Relaxed structures: GeC

One point defect at a time was put into GeC: C vacancy; Ge interstitial; H interstitial. The perfect cell has 48 atoms. Its lattice was held, and the atoms relaxed.

A neutral C vacancy in GeC (P63mc), 48-atom cell, spin-polarized, relaxed in PBE:
{"group": "R3", "cell": {"a": 11.253, "c": 16.033}, "sites": [["C", "3a", 0, 0, 0.1259], ["C", "3a", 0, 0, 0.4576], ["C", "9b", 0.0001, 0.5001, 0.7915], ["C", "9b", 0.0002, 0.6668, 0.2914], ["C", "9b", 0.0003, 0.1676, 0.6239], ["C", "9b", 0.0018, 0.5014, 0.4581], ["C", "9b", 0.1664, 0.4997, 0.9583], ["C", "9b", 0.1667, 0.4998, 0.6262], ["C", "9b", 0.1672, 0.8318, 0.4577], ["Ge", "3a", 0, 0, 0.0016], ["Ge", "3a", 0, 0, 0.3329], ["Ge", "3a", 0, 0, 0.6683], ["Ge", "9b", 0, 0.5003, 0.6666], ["Ge", "9b", 0.0002, 0.6668, 0.4999], ["Ge", "9b", 0.0005, 0.1677, 0.4996], ["Ge", "9b", 0.0007, 0.5005, 0.3333], ["Ge", "9b", 0.1613, 0.0001, 0.8342], ["Ge", "9b", 0.1657, 0.4987, 0.8337], ["Ge", "9b", 0.1668, 0.334, 0.333]]}

A neutral Ge interstitial in GeC (P63mc), 48-atom cell, relaxed in PBE:
{"group": "R3", "cell": {"a": 11.253, "c": 16.033}, "sites": [["C", "9b", 0.0001, 0.812, 0.9544], ["C", "9b", 0.0003, 0.1665, 0.4575], ["C", "9b", 0.0007, 0.1691, 0.7893], ["C", "9b", 0.0026, 0.838, 0.2898], ["C", "9b", 0.0031, 0.3335, 0.2913], ["C", "9b", 0.0052, 0.6692, 0.1217], ["C", "9b", 0.1656, 0.1627, 0.624], ["C", "9b", 0.1659, 0.4981, 0.7945], ["Ge", "3a", 0, 0, 0.9333], ["Ge", "9b", 0.0014, 0.8329, 0.1654], ["Ge", "9b", 0.0018, 0.656, 0.9987], ["Ge", "9b", 0.002, 0.3333, 0.5006], ["Ge", "9b", 0.0021, 0.1668, 0.6656], ["Ge", "9b", 0.1566, 0.489, 0.6741], ["Ge", "9b", 0.1619, 0.6672, 0.4953], ["Ge", "9b", 0.1659, 0.1652, 0.4994], ["Ge", "9b", 0.1661, 0.0017, 0.3325]]}

A neutral H interstitial in GeC (P63mc), 48-atom cell, spin-polarized, relaxed in PBE:
49
Lattice="-6.4969 0 -5.3444 3.2484 5.6265 -5.3444 3.2484 -5.6265 -5.3444" pbc="T T T"
C -1.621 -0.942 -11.389
C 1.635 -0.943 -11.386
C 0.002 1.881 -11.389
Ge 0.011 -1.891 -10.742
Ge -1.624 0.938 -10.74
Ge 1.618 0.931 -10.706
C -1.602 -4.686 -8.689
C -3.268 -1.874 -8.722
C 0.017 -1.904 -8.741
C 3.24 -1.896 -8.69
C -1.624 0.938 -8.741
C 1.633 0.92 -8.722
C 4.873 0.938 -8.7
C -3.238 3.767 -8.722
C 0.016 3.78 -8.742
Ge -1.618 -0.971 -8.116
Ge -3.28 1.887 -8.116
Ge 0.026 1.897 -8.116
Ge -3.247 -3.751 -8.046
Ge 1.617 -0.948 -8.044
Ge 4.872 -0.94 -8.046
Ge 3.247 1.877 -8.046
Ge -1.611 4.687 -8.044
Ge -0.03 -3.728 -7.939
Ge 3.283 -3.737 -7.939
Ge 1.619 4.652 -7.94
C -1.619 -0.982 -6.137
C -3.29 1.893 -6.137
C 0.036 1.902 -6.137
C -0.024 -3.727 -5.965
C 3.281 -3.742 -5.965
C -4.874 -0.926 -6.042
C 1.614 -0.945 -6.042
C 3.243 1.874 -6.044
C 1.615 4.656 -5.965
Ge -1.624 0.938 -5.763
Ge 1.624 -4.689 -5.356
Ge -3.241 -1.858 -5.398
Ge 3.246 -1.867 -5.361
Ge 1.606 0.936 -5.398
Ge 3.257 3.749 -5.362
Ge -0.016 -1.855 -5.346
Ge -4.846 0.941 -5.346
Ge -0.01 3.726 -5.346
H -1.625 0.94 -4.044
C 1.591 0.938 -3.397
C -0.014 -1.858 -3.345
C -1.624 0.938 -2.919
Ge 1.619 -0.926 -2.699
